Relaxed structures: GaBNP

A uniaxial stress strained GaBNP along [100]. Positive strain is tensile. Indices refer to the conventional cell of the ordered crystal (Pmc21). The atoms and the rest of the lattice relaxed, so that the only stress is the imposed one.

GaBNP (Pmc21), -1.2% uniaxial strain along [100], relaxed in r2SCAN (VASP):
{"group": "Pmc2_1", "cell": {"a": 3.193, "b": 5.696, "c": 5.158}, "sites": [["B", "2a", 0, 0.3792, 0.526], ["Ga", "2b", 0.5, 0.2122, 0.966], ["N", "2a", 0, 0.3888, 0.8504], ["P", "2b", 0.5, 0.1988, 0.4076]]}

GaBNP (Pmc21), -1.2% uniaxial strain along [100], relaxed in PBEsol (Quantum ESPRESSO):
{"group": "Pmc2_1", "cell": {"a": 3.184, "b": 5.687, "c": 5.13}, "sites": [["B", "2a", 0, 0.38, 0.5274], ["Ga", "2b", 0.5, 0.2129, 0.9644], ["N", "2a", 0, 0.391, 0.8494], ["P", "2b", 0.5, 0.1984, 0.4087]]}

GaBNP (Pmc21), -2.4% uniaxial strain along [100], relaxed in r2SCAN (VASP):
{"group": "Pmc2_1", "cell": {"a": 3.154, "b": 5.711, "c": 5.165}, "sites": [["B", "2a", 0, 0.3791, 0.5259], ["Ga", "2b", 0.5, 0.2115, 0.9668], ["N", "2a", 0, 0.3894, 0.8499], ["P", "2b", 0.5, 0.1982, 0.4075]]}

GaBNP (Pmc21), -2.4% uniaxial strain along [100], relaxed in PBEsol (Quantum ESPRESSO):
{"group": "Pmc2_1", "cell": {"a": 3.146, "b": 5.704, "c": 5.136}, "sites": [["B", "2a", 0, 0.38, 0.5274], ["Ga", "2b", 0.5, 0.2123, 0.9652], ["N", "2a", 0, 0.3917, 0.8488], ["P", "2b", 0.5, 0.1977, 0.4086]]}

GaBNP (Pmc21), -3.6% uniaxial strain along [100], relaxed in r2SCAN (VASP):
{"group": "Pmc2_1", "cell": {"a": 3.115, "b": 5.727, "c": 5.17}, "sites": [["B", "2a", 0, 0.3791, 0.5259], ["Ga", "2b", 0.5, 0.2106, 0.9674], ["N", "2a", 0, 0.3901, 0.8494], ["P", "2b", 0.5, 0.1978, 0.4074]]}

GaBNP (Pmc21), -3.6% uniaxial strain along [100], relaxed in PBEsol (Quantum ESPRESSO):
{"group": "Pmc2_1", "cell": {"a": 3.107, "b": 5.72, "c": 5.142}, "sites": [["B", "2a", 0, 0.3801, 0.5273], ["Ga", "2b", 0.5, 0.2116, 0.9659], ["N", "2a", 0, 0.3925, 0.8482], ["P", "2b", 0.5, 0.197, 0.4085]]}

GaBNP (Pmc21), -3.6% uniaxial strain along [100], other dimensions held, relaxed in r2SCAN (VASP):
{"group": "Pmc2_1", "cell": {"a": 3.115, "b": 5.682, "c": 5.151}, "sites": [["B", "2a", 0, 0.3786, 0.5262], ["Ga", "2b", 0.5, 0.2108, 0.9673], ["N", "2a", 0, 0.3898, 0.8493], ["P", "2b", 0.5, 0.1974, 0.4072]]}

GaBNP (Pmc21), -3.6% uniaxial strain along [100], other dimensions held, relaxed in PBEsol (Quantum ESPRESSO):
{"group": "Pmc2_1", "cell": {"a": 3.107, "b": 5.671, "c": 5.123}, "sites": [["B", "2a", 0, 0.3795, 0.5277], ["Ga", "2b", 0.5, 0.2117, 0.9658], ["N", "2a", 0, 0.3921, 0.8482], ["P", "2b", 0.5, 0.1967, 0.4083]]}
